Computed properties of SrSnPCl (R3m)

This crystal was built from PbSnPCl (R3m; itself made from PbSnS2 by substitution) by replacing Pb by Sr.

Quantum ESPRESSO relaxed the cell in PBEsol, with GBRV 1.5 ultrasoft PBEsol pseudopotentials, cutoffs of 60 Ry for the orbitals and 480 Ry for the density, and Gaussian smearing of 0.1 eV. That geometry also served for revTPSS (VASP) and PBE (GPAW). A copy was also relaxed with the machine-learned potential PET-OMat-S.

Computing times, on virtual CPUs of a shared server
Method | k-points | One run
PBEsol (Quantum ESPRESSO) | 10×10×10 | 93 s on 8 CPUs
PBE (GPAW) | 10×10×10 | not given
revTPSS (VASP) | 10×10×10 | not given
PET-OMat-S | n/a | under 1 s on 1 CPU
One run is the wall time to compute the 4-atom cell from scratch, at fixed geometry with those k-points, plus any analysis of its bands, orbitals and charges, which differs between methods.

The formation energy's elemental references include orthorhombic P.

The crystal is trigonal (R3m). Its primitive cell in extended XYZ format, in Å:
4
Lattice="-2.041 -3.5351 0 -2.041 3.5351 0 2.041 -1.1784 -7.9611" pbc="T T T"
P -2.041 -1.178 -1.996
Cl 0 0 -6.466
Sn -2.041 1.178 -3.37
Sr 0 0 -0.11

Sr has 3 Cl at 2.85 and 3 P at 3.02 Å; Sn has 3 P at 2.73 Å.

At 0 K, local-orbital PBEsol in the program CP2K finds no imaginary vibration at the zone centre.

Property | Method and value
Band gap (eV) | PBEsol gives 1.23, revTPSS gives 1.24, PBE gives 1.30
Formation energy (eV/atom) | PBEsol gives −1.216, PET-OMat-S gives −1.277
Volume per atom (Å³) | PBEsol gives 28.72, PET-OMat-S gives 33.12
Bulk modulus (GPa) | PET-OMat-S gives 22
Harmonic-mean electron mass (m_e) | revTPSS gives 0.443
Harmonic-mean hole mass (m_e) | revTPSS gives 0.85, PBE gives 0.92
Shear modulus (GPa) | PET-OMat-S gives 16

In PBEsol the gap is nearly direct. Local-orbital PBEsol in the program CP2K disagrees on the harmonic-mean electron mass, giving 0.223 m_e. Local-orbital RPBE in the program SIESTA has no result, as its relaxation didn't settle in 14 steps.